Relaxed structures: AgHg2BSe4

In AgHg2BSe4, a fraction x of the Hg atoms was replaced by Cd. Every composition used one cell of 8 atoms with 2 of these sites, and the atoms and the lattice relaxed.

AgHg2BSe4 (I-4), relaxed in PBEsol (VASP):
{"group": "I-4", "cell": {"a": 5.77, "c": 11.328}, "sites": [["Ag", "2a", 0, 0, 0], ["B", "2c", 0, 0.5, 0.25], ["Hg", "2b", 0, 0, 0.5], ["Hg", "2d", 0, 0.5, 0.75], ["Se", "8g", 0.1979, 0.29, 0.141]]}

AgHg2BSe4 (I-4), relaxed in LDA (GPAW):
{"group": "I-4", "cell": {"a": 5.706, "c": 11.198}, "sites": [["Ag", "2a", 0, 0, 0], ["B", "2c", 0, 0.5, 0.25], ["Hg", "2b", 0, 0, 0.5], ["Hg", "2d", 0, 0.5, 0.75], ["Se", "8g", 0.1983, 0.2891, 0.1407]]}

AgHg2BSe4 (I-4), relaxed in r2SCANh (VASP):
{"group": "I-4", "cell": {"a": 5.787, "c": 11.457}, "sites": [["Ag", "2a", 0, 0, 0], ["B", "2c", 0, 0.5, 0.25], ["Hg", "2b", 0, 0, 0.5], ["Hg", "2d", 0, 0.5, 0.75], ["Se", "8g", 0.1997, 0.2924, 0.1422]]}

AgHg2BSe4 (I-4), relaxed in optB88-vdW (SIESTA):
{"group": "I-4", "cell": {"a": 5.881, "c": 11.622}, "sites": [["Ag", "2a", 0, 0, 0], ["B", "2c", 0, 0.5, 0.25], ["Hg", "2b", 0, 0, 0.5], ["Hg", "2d", 0, 0.5, 0.75], ["Se", "8g", 0.1997, 0.2912, 0.1419]]}

AgCdHgBSe4 (I-4), relaxed in LDA (GPAW):
{"group": "I-4", "cell": {"a": 5.691, "c": 11.142}, "sites": [["Ag", "2a", 0, 0, 0], ["B", "2c", 0, 0.5, 0.25], ["Cd", "2b", 0, 0, 0.5], ["Hg", "2d", 0, 0.5, 0.75], ["Se", "8g", 0.2009, 0.292, 0.1394]]}

AgCdHgBSe4 (I-4), relaxed in r2SCANh (VASP):
{"group": "I-4", "cell": {"a": 5.776, "c": 11.439}, "sites": [["Ag", "2a", 0, 0, 0], ["B", "2c", 0, 0.5, 0.25], ["Cd", "2b", 0, 0, 0.5], ["Hg", "2d", 0, 0.5, 0.75], ["Se", "8g", 0.2013, 0.2945, 0.1413]]}

AgCdHgBSe4 (I-4), relaxed in optB88-vdW (SIESTA):
{"group": "I-4", "cell": {"a": 5.885, "c": 11.51}, "sites": [["Ag", "2a", 0, 0, 0], ["B", "2c", 0, 0.5, 0.25], ["Cd", "2b", 0, 0, 0.5], ["Hg", "2d", 0, 0.5, 0.75], ["Se", "8g", 0.202, 0.2942, 0.1406]]}

AgCd2BSe4 (I-4), relaxed in PBEsol (VASP) (doubtful: two programs disagree under PBEsol):
{"group": "I-4", "cell": {"a": 5.735, "c": 11.322}, "sites": [["Ag", "2a", 0, 0, 0], ["B", "2c", 0, 0.5, 0.25], ["Cd", "2b", 0, 0, 0.5], ["Cd", "2d", 0, 0.5, 0.75], ["Se", "8g", 0.2023, 0.2903, 0.1411]]}

AgCd2BSe4 (I-4), relaxed in r2SCANh (VASP):
{"group": "I-4", "cell": {"a": 5.764, "c": 11.437}, "sites": [["Ag", "2a", 0, 0, 0], ["B", "2c", 0, 0.5, 0.25], ["Cd", "2b", 0, 0, 0.5], ["Cd", "2d", 0, 0.5, 0.75], ["Se", "8g", 0.2036, 0.2928, 0.1422]]}
